Relaxed structures: Nb8As3P5

One point defect at a time was put into Nb8As3P5: P vacancy (site 1 of 4); Nb vacancy (site 6 of 6). The perfect cell has 32 atoms. Its lattice was held, and the atoms relaxed.

Nb8As3P5 (Amm2), relaxed in r2SCAN:
{"group": "Amm2", "cell": {"a": 3.377, "b": 6.774, "c": 23.191}, "sites": [["As", "2a", 0, 0, 0.6646], ["As", "4d", 0, 0.2482, 0.2924], ["Nb", "2a", 0, 0, 0.379], ["Nb", "2a", 0, 0, 0.8787], ["Nb", "2b", 0.5, 0, 0.2469], ["Nb", "2b", 0.5, 0, 0.7498], ["Nb", "4d", 0, 0.2492, 0.5005], ["Nb", "4e", 0.5, 0.2425, 0.1221], ["P", "2a", 0, 0, 0.1642], ["P", "2b", 0.5, 0, 0.0397], ["P", "2b", 0.5, 0, 0.5413], ["P", "4e", 0.5, 0.25, 0.9183]]}

Nb8As3P5 (Amm2), relaxed in PBEsol:
{"group": "Amm2", "cell": {"a": 3.358, "b": 6.738, "c": 22.843}, "sites": [["As", "2a", 0, 0, 0.6643], ["As", "4d", 0, 0.2483, 0.2922], ["Nb", "2a", 0, 0, 0.3792], ["Nb", "2a", 0, 0, 0.879], ["Nb", "2b", 0.5, 0, 0.2469], ["Nb", "2b", 0.5, 0, 0.7499], ["Nb", "4d", 0, 0.2491, 0.5006], ["Nb", "4e", 0.5, 0.2425, 0.1222], ["P", "2a", 0, 0, 0.164], ["P", "2b", 0.5, 0, 0.0394], ["P", "2b", 0.5, 0, 0.5412], ["P", "4e", 0.5, 0.25, 0.9182]]}

A neutral P vacancy (site 1 of 4) in Nb8As3P5 (Amm2), 32-atom cell, relaxed in r2SCAN:
31
Lattice="6.7531 0 0 0 -6.7739 0 3.3766 -3.3869 -11.5956" pbc="T T T"
Nb 6.758 -8.467 -11.592
Nb 10.124 -8.467 -11.592
Nb 3.42 -5.093 -11.582
Nb 6.71 -5.093 -11.582
P 8.441 -6.735 -10.686
P 5.065 -3.374 -10.666
P 8.441 -3.437 -10.726
P 5.065 -6.794 -10.629
Nb 8.441 -8.523 -8.779
Nb 5.065 -5.036 -8.759
Nb 8.441 -5.032 -8.769
Nb 5.065 -8.518 -8.747
As 3.368 -6.779 -7.774
As 6.762 -6.779 -7.774
P 3.369 -3.387 -7.787
P 6.761 -3.387 -7.787
Nb 5.065 -3.38 -5.877
Nb 8.441 -3.381 -5.867
Nb 1.688 -6.773 -5.792
Nb 5.065 -6.776 -5.802
As 3.376 -5.061 -4.805
As 6.754 -5.061 -4.805
As 3.388 -1.703 -4.779
As 6.741 -1.703 -4.779
Nb 3.335 -6.75 -2.808
Nb 6.795 -6.75 -2.808
Nb 3.342 -3.4 -2.797
Nb 6.788 -3.4 -2.797
P 1.688 -5.073 -1.915
P 5.065 -5.081 -1.923
P 1.688 -1.688 -1.898

A neutral P vacancy (site 1 of 4) in Nb8As3P5 (Amm2), 32-atom cell, relaxed in PBEsol:
31
Lattice="6.7161 0 0 0 -6.7382 0 3.358 -3.3691 -11.4215" pbc="T T T"
Nb 3.355 -8.421 -11.411
Nb 6.719 -8.421 -11.411
Nb 3.393 -5.066 -11.411
Nb 6.681 -5.066 -11.411
P 8.395 -3.413 -10.568
P 5.037 -6.754 -10.476
P 8.395 -6.704 -10.525
P 5.037 -3.36 -10.516
Nb 5.037 -8.474 -8.611
Nb 8.395 -8.479 -8.642
Nb 5.037 -5.008 -8.621
Nb 8.395 -5.005 -8.631
As 3.35 -6.742 -7.665
As 6.724 -6.742 -7.665
P 3.352 -3.37 -7.673
P 6.722 -3.37 -7.673
Nb 5.037 -3.364 -5.788
Nb 8.395 -3.365 -5.778
Nb 1.679 -6.735 -5.706
Nb 5.037 -6.739 -5.717
As 3.358 -5.036 -4.728
As 6.716 -5.036 -4.728
As 3.368 -1.693 -4.714
As 6.706 -1.693 -4.714
Nb 3.324 -6.723 -2.759
Nb 6.75 -6.723 -2.759
Nb 3.331 -3.374 -2.748
Nb 6.743 -3.374 -2.748
P 5.037 -5.054 -1.895
P 1.679 -5.047 -1.89
P 1.679 -1.679 -1.877

A neutral Nb vacancy (site 6 of 6) in Nb8As3P5 (Amm2), 32-atom cell, relaxed in r2SCAN:
{"group": "Imm2", "cell": {"a": 6.753, "b": 6.774, "c": 23.191}, "sites": [["As", "2a", 0, 0, 0.8358], ["As", "2b", 0, 0.5, 0.336], ["As", "4d", 0, 0.2468, 0.7082], ["As", "4d", 0, 0.2506, 0.2039], ["Nb", "2a", 0, 0, 0.1202], ["Nb", "2a", 0, 0, 0.6201], ["Nb", "2b", 0, 0.5, 0.6209], ["Nb", "4c", 0.243, 0, 0.2523], ["Nb", "4c", 0.2486, 0.5, 0.2511], ["Nb", "4d", 0, 0.2407, 0.0011], ["Nb", "4d", 0, 0.2482, 0.5001], ["Nb", "8e", 0.2494, 0.2581, 0.8782], ["P", "2a", 0, 0, 0.3359], ["P", "2b", 0, 0.5, 0.8344], ["P", "4c", 0.2439, 0.5, 0.9611], ["P", "4c", 0.247, 0.5, 0.4587], ["P", "8e", 0.2459, 0.2503, 0.5823]]}

A neutral Nb vacancy (site 6 of 6) in Nb8As3P5 (Amm2), 32-atom cell, relaxed in PBEsol:
{"group": "Imm2", "cell": {"a": 6.716, "b": 6.738, "c": 22.843}, "sites": [["As", "2a", 0, 0, 0.336], ["As", "2b", 0, 0.5, 0.8361], ["As", "4d", 0, 0.2461, 0.2025], ["As", "4d", 0, 0.2518, 0.7085], ["Nb", "2a", 0, 0, 0.6208], ["Nb", "2b", 0, 0.5, 0.12], ["Nb", "2b", 0, 0.5, 0.6208], ["Nb", "4c", 0.2417, 0.5, 0.2521], ["Nb", "4c", 0.2489, 0, 0.2512], ["Nb", "4d", 0, 0.252, 0.4999], ["Nb", "4d", 0, 0.2572, 0.0008], ["Nb", "8e", 0.2494, 0.2422, 0.8779], ["P", "2a", 0, 0, 0.8341], ["P", "2b", 0, 0.5, 0.3359], ["P", "4c", 0.2439, 0, 0.9613], ["P", "4c", 0.2468, 0, 0.4591], ["P", "8e", 0.248, 0.252, 0.5829]]}
